Relaxed structures: Zn4SSe2Te

In Zn4SSe2Te, every Zn atom was replaced by Mg or Pb. Each began in the structure of Zn4SSe2Te, and the atoms and the lattice relaxed within its symmetry.

Zn4SSe2Te (Pmm2), relaxed in LDA (VASP):
{"group": "Pmm2", "cell": {"a": 3.985, "b": 3.986, "c": 11.179}, "sites": [["S", "1b", 0, 0.5, 0.8646], ["Se", "1b", 0, 0.5, 0.3852], ["Se", "1c", 0.5, 0, 0.6316], ["Te", "1c", 0.5, 0, 0.1186], ["Zn", "1a", 0, 0, 0.5087], ["Zn", "1a", 0, 0, 0.9751], ["Zn", "1d", 0.5, 0.5, 0.2615], ["Zn", "1d", 0.5, 0.5, 0.7547]]}

Zn4SSe2Te (Pmm2), relaxed in WC (SIESTA):
{"group": "Pmm2", "cell": {"a": 4.059, "b": 4.06, "c": 11.371}, "sites": [["S", "1b", 0, 0.5, 0.864], ["Se", "1b", 0, 0.5, 0.3859], ["Se", "1c", 0.5, 0, 0.6322], ["Te", "1c", 0.5, 0, 0.1179], ["Zn", "1a", 0, 0, 0.5093], ["Zn", "1a", 0, 0, 0.9732], ["Zn", "1d", 0.5, 0.5, 0.262], ["Zn", "1d", 0.5, 0.5, 0.7554]]}

Mg4SSe2Te (Pmm2), relaxed in HSE06 (our DFT code):
{"group": "Pmm2", "cell": {"a": 4.26, "b": 4.262, "c": 11.917}, "sites": [["Mg", "1a", 0, 0, 0.5102], ["Mg", "1a", 0, 0, 0.9721], ["Mg", "1d", 0.5, 0.5, 0.2633], ["Mg", "1d", 0.5, 0.5, 0.7544], ["S", "1b", 0, 0.5, 0.8627], ["Se", "1b", 0, 0.5, 0.3871], ["Se", "1c", 0.5, 0, 0.6326], ["Te", "1c", 0.5, 0, 0.1177]]}

Mg4SSe2Te (Pmm2), relaxed in r2SCAN (our DFT code):
{"group": "Pmm2", "cell": {"a": 4.261, "b": 4.263, "c": 11.9}, "sites": [["Mg", "1a", 0, 0, 0.5103], ["Mg", "1a", 0, 0, 0.9719], ["Mg", "1d", 0.5, 0.5, 0.2637], ["Mg", "1d", 0.5, 0.5, 0.754], ["S", "1b", 0, 0.5, 0.8624], ["Se", "1b", 0, 0.5, 0.3874], ["Se", "1c", 0.5, 0, 0.6325], ["Te", "1c", 0.5, 0, 0.1178]]}

Mg4SSe2Te (Pmm2), relaxed in LDA (VASP):
{"group": "Pmm2", "cell": {"a": 4.217, "b": 4.219, "c": 11.724}, "sites": [["Mg", "1a", 0, 0, 0.5106], ["Mg", "1a", 0, 0, 0.9712], ["Mg", "1d", 0.5, 0.5, 0.2637], ["Mg", "1d", 0.5, 0.5, 0.7544], ["S", "1b", 0, 0.5, 0.8623], ["Se", "1b", 0, 0.5, 0.3876], ["Se", "1c", 0.5, 0, 0.6329], ["Te", "1c", 0.5, 0, 0.1174]]}

Mg4SSe2Te (Pmm2), relaxed in MS0 (VASP):
{"group": "Pmm2", "cell": {"a": 4.259, "b": 4.261, "c": 11.935}, "sites": [["Mg", "1a", 0, 0, 0.5103], ["Mg", "1a", 0, 0, 0.9719], ["Mg", "1d", 0.5, 0.5, 0.2636], ["Mg", "1d", 0.5, 0.5, 0.7542], ["S", "1b", 0, 0.5, 0.8625], ["Se", "1b", 0, 0.5, 0.3873], ["Se", "1c", 0.5, 0, 0.6326], ["Te", "1c", 0.5, 0, 0.1177]]}

Mg4SSe2Te (Pmm2), relaxed in HISS (our DFT code):
{"group": "Pmm2", "cell": {"a": 4.25, "b": 4.252, "c": 11.888}, "sites": [["Mg", "1a", 0, 0, 0.5102], ["Mg", "1a", 0, 0, 0.9719], ["Mg", "1d", 0.5, 0.5, 0.2635], ["Mg", "1d", 0.5, 0.5, 0.7543], ["S", "1b", 0, 0.5, 0.8626], ["Se", "1b", 0, 0.5, 0.3872], ["Se", "1c", 0.5, 0, 0.6326], ["Te", "1c", 0.5, 0, 0.1177]]}

Mg4SSe2Te (Pmm2), relaxed in WC (SIESTA):
{"group": "Pmm2", "cell": {"a": 4.29, "b": 4.291, "c": 11.919}, "sites": [["Mg", "1a", 0, 0, 0.5104], ["Mg", "1a", 0, 0, 0.9721], ["Mg", "1d", 0.5, 0.5, 0.2629], ["Mg", "1d", 0.5, 0.5, 0.7545], ["S", "1b", 0, 0.5, 0.8627], ["Se", "1b", 0, 0.5, 0.3871], ["Se", "1c", 0.5, 0, 0.6329], ["Te", "1c", 0.5, 0, 0.1174]]}
